Relaxed structures: Cu3Se2

Films of Cu3Se2 with (100) faces were cut to different thicknesses. Each has the bulk's composition, and bare surfaces. The in-plane lattice was held at the bulk's, and all atoms relaxed.

Cu3Se2 (P-421m), relaxed in PBE:
{"group": "P-42_1m", "cell": {"a": 6.389, "c": 4.374}, "sites": [["Cu", "2b", 0, 0, 0.5], ["Cu", "4e", 0.1456, 0.3544, 0.2612], ["Se", "4e", 0.2301, 0.7301, 0.2345]]}

The (100) surface of Cu3Se2 (P-421m), 6.4 Å film, relaxed in PBE:
10
Lattice="6.3893 0.0002 0 0.0001 4.3745 0 0 0 19.1335" pbc="T T F"
Se 1.471 0.773 6.538
Cu 5.654 0.487 7.197
Cu 3.085 0.088 8.075
Cu 0.921 1.116 8.943
Se 4.843 1.123 9.303
Se 1.649 3.251 9.83
Cu 4.116 3.259 10.19
Cu 6.279 4.287 11.058
Cu 2.459 3.888 11.936
Se 4.665 3.602 12.596

The (100) surface of Cu3Se2 (P-421m), 9.6 Å film, relaxed in PBE:
15
Lattice="6.3893 0.0002 0 0.0001 4.3745 0 0 0 22.3281" pbc="T T F"
Se 1.474 0.8 6.508
Cu 5.683 0.584 7.258
Cu 3.142 0.224 8.041
Cu 0.99 1.252 8.913
Se 4.874 1.25 9.36
Se 1.675 3.35 9.788
Cu 4.079 3.429 10.181
Cu 0 0.136 11.164
Cu 2.31 3.429 12.147
Se 4.714 3.35 12.54
Se 1.515 1.25 12.969
Cu 5.399 1.252 13.415
Cu 3.248 0.223 14.287
Cu 0.707 0.582 15.07
Se 4.915 0.802 15.82

The (100) surface of Cu3Se2 (P-421m), 12.8 Å film, relaxed in PBE:
20
Lattice="6.3893 0.0002 0 0.0001 4.3745 0 0 0 25.5225" pbc="T T F"
Se 1.467 0.622 6.512
Cu 5.677 0.457 7.274
Cu 3.13 0.097 8.067
Cu 0.982 1.136 8.913
Se 4.857 1.157 9.361
Se 1.669 3.234 9.781
Cu 4.066 3.354 10.23
Cu 6.346 0.031 11.131
Cu 2.267 3.302 12.147
Se 4.678 3.226 12.611
Se 1.483 1.149 12.911
Cu 5.461 1.073 13.375
Cu 3.152 4.344 14.391
Cu 0.872 1.021 15.292
Se 4.864 1.14 15.741
Se 1.663 3.218 16.161
Cu 4.178 3.238 16.609
Cu 6.326 4.278 17.455
Cu 2.483 3.917 18.248
Se 4.662 3.753 19.011
